Relaxed structures: Pd5Ni2

Films of Pd5Ni2 with (100) faces were cut to different thicknesses. Each has the bulk's composition, and bare surfaces. Indices refer to the conventional cell of the ordered crystal (I4/mmm). On the cubic axes of the simpler crystal in which Ni and Pd aren't told apart, (100) is of the type {110}. The in-plane lattice was held at the bulk's, and all atoms relaxed.

The (100) surface of Pd5Ni2 (I4/mmm), 4.0 Å film, spin-polarized, relaxed in PBEsol:
21
Lattice="2.6973 0 0 0 25.8433 0 0 0 15.6957" pbc="T T F"
Pd 1.349 9.005 6.439
Pd 1.349 16.838 6.439
Pd 1.349 2.035 6.583
Pd 1.349 12.922 6.576
Pd 1.349 23.809 6.583
Ni 1.349 5.921 6.698
Ni 1.349 19.922 6.698
Pd 0 0 7.848
Pd 0 4.092 7.848
Ni 0 7.455 7.848
Pd 0 10.89 7.848
Pd 0 14.953 7.848
Ni 0 18.388 7.848
Pd 0 21.751 7.848
Ni 1.349 5.921 8.998
Ni 1.349 19.922 8.998
Pd 1.349 2.035 9.113
Pd 1.349 12.922 9.12
Pd 1.349 23.809 9.113
Pd 1.349 9.005 9.257
Pd 1.349 16.838 9.257

The (100) surface of Pd5Ni2 (I4/mmm), 5.4 Å film, spin-polarized, relaxed in PBEsol (doubtful: the cells may differ in a second way, such as a distortion that only some of them made, so their differences needn't come from the stated change):
28
Lattice="2.6973 0 0 0 25.8433 0 0 0 17.0436" pbc="T T F"
Pd 1.349 2.003 6.201
Pd 1.349 23.84 6.201
Ni 1.349 6.206 6.604
Ni 1.349 19.638 6.604
Pd 1.349 8.915 6.801
Pd 1.349 16.928 6.801
Pd 1.349 12.922 7.064
Pd 0 4.094 7.247
Pd 0 21.749 7.247
Pd 0 0 7.377
Ni 0 7.372 8.197
Pd 0 10.811 8.174
Pd 0 15.032 8.174
Ni 0 18.472 8.197
Ni 1.349 5.55 8.846
Ni 1.349 20.293 8.846
Pd 1.349 2.11 8.87
Pd 1.349 23.733 8.87
Pd 1.349 12.922 9.667
Pd 1.349 8.828 9.797
Pd 1.349 17.016 9.797
Pd 0 0 9.979
Pd 0 4.007 10.243
Pd 0 21.837 10.243
Ni 0 6.716 10.44
Ni 0 19.127 10.44
Pd 0 10.919 10.842
Pd 0 14.925 10.842

The (100) surface of Pd5Ni2 (I4/mmm), 6.7 Å film, spin-polarized, relaxed in PBEsol:
35
Lattice="2.6973 0 0 0 25.8433 0 0 0 18.3915" pbc="T T F"
Pd 1.349 8.816 6.521
Pd 1.349 12.922 6.54
Pd 1.349 17.028 6.521
Pd 1.349 1.979 6.58
Pd 1.349 23.864 6.58
Ni 1.349 5.896 6.761
Ni 1.349 19.947 6.761
Pd 0 4.015 7.745
Pd 0 10.931 7.687
Pd 0 14.913 7.687
Pd 0 21.829 7.745
Pd 0 0 7.807
Ni 0 7.313 8.006
Ni 0 18.531 8.006
Pd 1.349 2.026 9.196
Ni 1.349 5.685 9.196
Pd 1.349 9.141 9.196
Pd 1.349 12.922 9.196
Pd 1.349 16.702 9.196
Ni 1.349 20.158 9.196
Pd 1.349 23.818 9.196
Ni 0 7.313 10.385
Ni 0 18.531 10.385
Pd 0 0 10.584
Pd 0 4.015 10.646
Pd 0 21.829 10.646
Pd 0 10.931 10.704
Pd 0 14.913 10.704
Ni 1.349 5.896 11.631
Ni 1.349 19.947 11.631
Pd 1.349 1.979 11.811
Pd 1.349 23.864 11.811
Pd 1.349 8.816 11.87
Pd 1.349 12.922 11.851
Pd 1.349 17.028 11.87
